Relaxed structures: Ti3Sn

Biaxial strain was applied to Ti3Sn in the (001) plane. Positive strain is tensile. The atoms and the rest of the lattice relaxed, so that the only stress is the imposed one.

Ti3Sn (Pm-3m), -1.6% biaxial strain in the (001) plane, relaxed in BEEF-vdW (VASP):
{"group": "P4/mmm", "cell": {"a": 4.1, "c": 4.28}, "sites": [["Sn", "1a", 0, 0, 0], ["Ti", "1c", 0.5, 0.5, 0], ["Ti", "2e", 0, 0.5, 0.5]]}

Ti3Sn (Pm-3m), -1.6% biaxial strain in the (001) plane, relaxed in WC (GPAW):
{"group": "P4/mmm", "cell": {"a": 4.049, "c": 4.229}, "sites": [["Sn", "1a", 0, 0, 0], ["Ti", "1c", 0.5, 0.5, 0], ["Ti", "2e", 0, 0.5, 0.5]]}

Ti3Sn (Pm-3m), -0.8% biaxial strain in the (001) plane, relaxed in BEEF-vdW (VASP):
{"group": "P4/mmm", "cell": {"a": 4.133, "c": 4.224}, "sites": [["Sn", "1a", 0, 0, 0], ["Ti", "1c", 0.5, 0.5, 0], ["Ti", "2e", 0, 0.5, 0.5]]}

Ti3Sn (Pm-3m), -0.8% biaxial strain in the (001) plane, relaxed in WC (GPAW):
{"group": "P4/mmm", "cell": {"a": 4.082, "c": 4.173}, "sites": [["Sn", "1a", 0, 0, 0], ["Ti", "1c", 0.5, 0.5, 0], ["Ti", "2e", 0, 0.5, 0.5]]}

Ti3Sn (Pm-3m), +0.8% biaxial strain in the (001) plane, relaxed in BEEF-vdW (VASP):
{"group": "P4/mmm", "cell": {"a": 4.2, "c": 4.106}, "sites": [["Sn", "1a", 0, 0, 0], ["Ti", "1c", 0.5, 0.5, 0], ["Ti", "2e", 0, 0.5, 0.5]]}

Ti3Sn (Pm-3m), +0.8% biaxial strain in the (001) plane, relaxed in WC (GPAW):
{"group": "P4/mmm", "cell": {"a": 4.148, "c": 4.054}, "sites": [["Sn", "1a", 0, 0, 0], ["Ti", "1c", 0.5, 0.5, 0], ["Ti", "2e", 0, 0.5, 0.5]]}

Ti3Sn (Pm-3m), +1.6% biaxial strain in the (001) plane, relaxed in BEEF-vdW (VASP):
{"group": "P4/mmm", "cell": {"a": 4.233, "c": 4.043}, "sites": [["Sn", "1a", 0, 0, 0], ["Ti", "1c", 0.5, 0.5, 0], ["Ti", "2e", 0, 0.5, 0.5]]}

Ti3Sn (Pm-3m), +1.6% biaxial strain in the (001) plane, relaxed in WC (GPAW):
{"group": "P4/mmm", "cell": {"a": 4.18, "c": 3.994}, "sites": [["Sn", "1a", 0, 0, 0], ["Ti", "1c", 0.5, 0.5, 0], ["Ti", "2e", 0, 0.5, 0.5]]}

Ti3Sn (Pm-3m), +1.6% biaxial strain in the (001) plane, other dimensions held, relaxed in BEEF-vdW (VASP):
{"group": "P4/mmm", "cell": {"a": 4.233, "c": 4.166}, "sites": [["Sn", "1a", 0, 0, 0], ["Ti", "1c", 0.5, 0.5, 0], ["Ti", "2e", 0, 0.5, 0.5]]}

Ti3Sn (Pm-3m), +1.6% biaxial strain in the (001) plane, other dimensions held, relaxed in WC (GPAW):
{"group": "P4/mmm", "cell": {"a": 4.18, "c": 4.115}, "sites": [["Sn", "1a", 0, 0, 0], ["Ti", "1c", 0.5, 0.5, 0], ["Ti", "2e", 0, 0.5, 0.5]]}
